Relaxed structures: Sn2GeSi

The amount of As in strained Sn2GeSi was varied, by putting it in place of one Sn atom (next to 2 Ge and 2 Sn) in cells of 32, 16 and 8 atoms. In each cell the atoms and the lattice normal to the strained plane relaxed.

Sn2GeSi (Pmm2), under +0.5% of biaxial strain in the (001) plane ({001} on the underlying tetragonal axes), relaxed in LDA (GPAW):
{"group": "Pmm2", "cell": {"a": 4.213, "b": 4.266, "c": 6.001}, "sites": [["Ge", "1a", 0, 0, 0.5202], ["Si", "1c", 0.5, 0, 0.7348], ["Sn", "1b", 0, 0.5, 0.2684], ["Sn", "1d", 0.5, 0.5, 0.9766]]}

As substituting for Sn (next to 2 Ge and 2 Sn) in Sn2GeSi (Pmm2), under +0.5% of biaxial strain in the (001) plane ({001} on the underlying tetragonal axes), 6.25% As, relaxed in LDA (GPAW):
{"group": "Fmm2", "cell": {"a": 16.851, "b": 17.065, "c": 11.924}, "sites": [["As", "4a", 0, 0, 0.2593], ["Ge", "8c", 0, 0.1214, 0.3818], ["Ge", "8c", 0, 0.1256, 0.8852], ["Ge", "16e", 0.2487, 0.1249, 0.8869], ["Si", "16e", 0.1229, 0.1252, 0.9937], ["Si", "16e", 0.1256, 0.1233, 0.4898], ["Sn", "4a", 0, 0, 0.7585], ["Sn", "8b", 0.25, 0.25, 0.2589], ["Sn", "8c", 0, 0.2488, 0.2583], ["Sn", "8d", 0.1213, 0, 0.1177], ["Sn", "8d", 0.1266, 0, 0.6136], ["Sn", "8d", 0.2486, 0, 0.2613], ["Sn", "16e", 0.1245, 0.2487, 0.6118]]}

As substituting for Sn (next to 2 Ge and 2 Sn) in Sn2GeSi (Pmm2), under +0.5% of biaxial strain in the (001) plane ({001} on the underlying tetragonal axes), 12.5% As, relaxed in LDA (GPAW):
16
Lattice="8.4255 0 0 -4.2128 -4.2662 5.9401 4.2128 -4.2662 -5.9401" pbc="T T T"
Ge 4.213 -4.288 -2.857
Ge 8.426 -4.259 -2.854
Si 2.088 -4.274 -1.584
Si 6.338 -4.274 -1.584
Sn 2.099 -6.399 -0.141
Sn 6.326 -6.399 -0.141
Sn 2.06 -2.133 -0.116
Sn 6.365 -2.133 -0.116
Sn 0 -6.399 1.594
Sn 4.213 -6.399 1.581
As 0 -2.133 1.617
Sn 4.213 -2.133 1.6
Ge 4.213 -4.273 3.086
Ge 0 -4.245 3.083
Si -2.125 -4.258 4.356
Si 2.125 -4.258 4.356

As substituting for Sn (next to 2 Ge and 2 Sn) in Sn2GeSi (Pmm2), under +0.5% of biaxial strain in the (001) plane ({001} on the underlying tetragonal axes), 25% As, relaxed in LDA (GPAW):
8
Lattice="4.2128 -4.2662 0 4.2128 4.2662 0 -4.2128 0 5.8154" pbc="T T T"
Sn 4.213 -2.133 1.578
As 4.213 2.133 1.576
Ge 0 -0.068 3.018
Ge 4.213 0.068 3.018
Si -2.106 0 4.247
Si 2.106 0 4.247
Sn 2.178 -2.133 5.696
Sn 2.035 2.133 5.696
